Crystal record: Sc3S2 (R-3c)

The starting structure is a calculated one from the Alexandria database (agm005217683).

r2SCAN: meta-GGA DFT (our DFT code), gave the structure
HSE06: hybrid DFT (our DFT code), at the r2SCAN geometry
PBEsol: plane-wave DFT (our DFT code), relaxed for itself
SevenNet-0: machine-learned potential, relaxed for itself

Computing times, on virtual CPUs of a shared AMD EPYC server
Method | k-points | One run
r2SCAN (our DFT code) | 6×6×6 | 37 s on 1 CPU
r2SCAN (VASP) | 6×6×6 | not given
PBEsol (our DFT code) | 6×6×6 | 20 s on 1 CPU
mBEEF (VASP) | 6×6×6 | not given
r2SCAN+D3(BJ) (our DFT code) | 6×6×6 | 24 s on 1 CPU
HSE06 (our DFT code) | 6×6×6 | 53 s on 6 CPUs
SevenNet-0 | n/a | under 1 s on 1 CPU
One run is the wall time to compute the 10-atom cell from scratch, at fixed geometry with those k-points, plus any analysis of its bands, orbitals and charges, which differs between methods.

The formation energy's elemental references include the S8 molecule. HSE06 tends to make a metal's bands too wide and its moments too large, so a GGA is often nearer to measurement. The density of states is a broadened average over interpolated bands, and can be 20% or more from the value at the Fermi level itself.

Trigonal, R-3c (No. 167, hexagonal axes), with a = 6.231 Å, c = 17.765 Å
S 12c (0, 0, 0.1603)
Sc 18e (0, 0.3245, 1/4)

Formation energy (eV/atom): r2SCAN gives −1.641, PBEsol gives −1.565, SevenNet-0 gives −1.476
Volume per atom (Å³): r2SCAN gives 19.91, PBEsol gives 19.26, SevenNet-0 gives 20.27
Bulk modulus (GPa): PBEsol gives 94, SevenNet-0 gives 78
Density of states at E_F (states/eV per atom): r2SCAN gives 0.72, HSE06 gives 0.55, PBEsol gives 0.77
Shear modulus (GPa): PBEsol gives 36, SevenNet-0 gives 21
Debye temperature from elasticity (K): PBEsol gives 403, SevenNet-0 gives 316
Highest phonon at Γ (cm⁻¹): PBEsol gives 381, SevenNet-0 gives 299

It has no band gap in r2SCAN, and the states at the Fermi level are mainly Sc d. It has none in HSE06 either.

At 0 K, PBEsol finds no imaginary vibration at the zone centre.